Tetragonal NbMoCr2N2 from first principles

The starting structure is that of NbCrN (P4/nmm), with 1/2 of the Nb replaced by Mo in one ordered arrangement.

We optimised the atoms and lattice with plane-wave PBE in Quantum ESPRESSO, keeping the symmetry. For comparison we relaxed it with the machine-learned potential PET-OMat-S.

Computing times, on virtual CPUs of a shared server
Method | k-points | One run
PBE (Quantum ESPRESSO) | 12×12×5 | 76 s on 8 CPUs
PET-OMat-S | n/a | under 1 s on 1 CPU
One run is the wall time to compute the 6-atom cell from scratch, at fixed geometry with those k-points, plus any analysis of its bands, orbitals and charges, which differs between methods.

The density of states is a broadened average over interpolated bands, and can be 20% or more from the value at the Fermi level itself. The properties listed below are for a state with no moment on Cr.

The crystal is tetragonal, P4mm (No. 99), with a = 2.999 Å, c = 7.309 Å. Its sites are N 1a (0, 0, 0.135), 1b (1/2, 1/2, 0.860); Cr 1a (0, 0, 0.414), 1b (1/2, 1/2, 0.593); Nb 1b (1/2, 1/2, 0.175); Mo 1a (0, 0, 0.824).

Formation energy (eV/atom): PBE gives −0.522, PET-OMat-S gives −0.484
Volume per atom (Å³): PBE gives 10.96, PET-OMat-S gives 10.99
Bulk modulus (GPa): PET-OMat-S gives 291
Density of states at E_F (states/eV per atom): PBE gives 0.43
Shear modulus (GPa): PET-OMat-S gives 138
Debye temperature from elasticity (K): PET-OMat-S gives 618

It has no band gap in PBE, and the states at the Fermi level are mainly Cr d and Mo d.

At 0 K, PET-OMat-S finds it unstable, with imaginary vibration in a supercell of 24 atoms (down to 124i cm⁻¹).